BiAlCl6 (R-3)

This crystal was derived from BiAlF6 (R-3) by replacing F by Cl.

Method
r2SCAN: meta-GGA DFT (VASP), gave the structure
HSE06: hybrid DFT (VASP), at the r2SCAN geometry
PBEsol: plane-wave DFT (VASP), relaxed for itself
SevenNet-0: machine-learned potential, relaxed for itself

Computing times, on virtual CPUs of a shared AMD EPYC server
Method | k-points | One run
r2SCAN (VASP) | 5×5×5 | not given
PBEsol (VASP) | 5×5×5 | not given
r2SCAN+D3(BJ) (GPAW) | 5×5×5 | 5.5 min on 4 CPUs
TASK (VASP) | 5×5×5 | not given
HSE06 (VASP) | 6×6×6 | not given
HSE06+BSE (VASP) | 5×5×5 | not given
SevenNet-0 | n/a | under 1 s on 1 CPU
One run is the wall time to compute the 8-atom cell from scratch, at fixed geometry with those k-points, plus any analysis of its bands, orbitals and charges, which differs between methods. HSE06 (VASP) takes its exact exchange from every second k-point along each axis. The time of a method with +BSE in its name includes its semilocal bands and screening, but not the run whose gap it borrows.

Spin-orbit coupling is left out of the properties listed below, though the crystal holds Bi. Optical values are for the mean permittivity over polarisations, from direct transitions, broadened by 0.1 eV or more, and lack excitons, local fields and phonons. They have a k-mesh of their own (8×8×8), which can leave them a few per cent off. For HSE06 they come from the transitions of r2SCAN, all moved by the difference between the direct gaps, which can jump by a few tenths of an eV where that gap changes its k-point or its bands. The onset of absorption is not the band gap. In tests on known crystals, it was typically 23% too low in PBEsol and 8% too low in r2SCAN, but 9% too high with the hybrid HSE06. In tests on transparent crystals, the index at 589 nm was typically 11% too high in PBEsol and 6% too high in r2SCAN, and 3 or 4% off with the hybrid HSE06. In tests on known crystals, the index and extinction at 193 nm were typically 0.1 off, and at times 0.6. A method whose gap is too narrow can find absorption in a crystal that is really transparent at that wavelength.

Structure
The crystal is trigonal (R-3). Its primitive cell in extended XYZ format, in Å:
8
Lattice="3.1385 1.812 5.7474 -3.1385 1.812 5.7474 0 -3.624 5.7474" pbc="T T T"
Cl 1.918 -0.093 7.296
Cl -1.918 0.093 9.946
Cl -1.039 -1.614 7.296
Cl 1.039 1.614 9.946
Cl -0.879 1.707 7.296
Cl 0.879 -1.707 9.946
Al 0 0 8.621
Bi 0 0 0

Al has 6 Cl at 2.33 Å; Bi has 6 Cl at 2.74 Å.

Stability
At 0 K, SevenNet-0 finds no imaginary vibration in a supercell of 64 atoms.

Properties
Property | r2SCAN | HSE06 | PBEsol | SevenNet-0
Band gap (eV) | 3.66 | 4.24 | 3.18 | n/a
Formation energy (eV/atom) | −1.383 | n/a | −1.242 | −1.259
Volume per atom (Å³) | 24.51 | n/a | 24.04 | 26.45
Onset of strong absorption (10 per μm), in eV | 3.90 | 4.50 | 3.43 | n/a
Reflectance at 589 nm (%) | 14.4 | 12.9 | 17.4 | n/a
Refractive index at 589 nm | 2.22 | 2.12 | 2.43 | n/a
Extinction coefficient at 193 nm | 0.84 | 1.49 | 0.87 | n/a
Bulk modulus (GPa) | n/a | n/a | n/a | 20

In r2SCAN the gap is indirect; the valence edge is mainly Cl p; the conduction edge is mainly Bi p and Cl p. Excitons were added by the Bethe-Salpeter equation (HSE06+BSE, in VASP), on r2SCAN bands moved rigidly to the gap of HSE06. In tests, such excitons' binding energies lay 10 to 90% above those of published calculations. The ions are held still. In a polar crystal their screening weakens the real binding, at times severalfold if it is well under 1 eV. The equation's k-mesh and limited bands can put its refractive index 5% off, or 10% near the absorption edge. HSE06's gap is often 1 to 3 eV too narrow in a wide-gap crystal, and about 1 eV in a thin film, which puts the excitons too low by as much, and an index up to 15% too high. In HSE06+BSE, the lowest direct exciton's binding energy is 0.70 eV, the lowest bright exciton's energy is 3.74 eV, the onset of strong absorption is 3.61 eV and the mean refractive index at 589 nm is 2.27. The binding energy counts from the smallest direct gap, and that exciton is bright.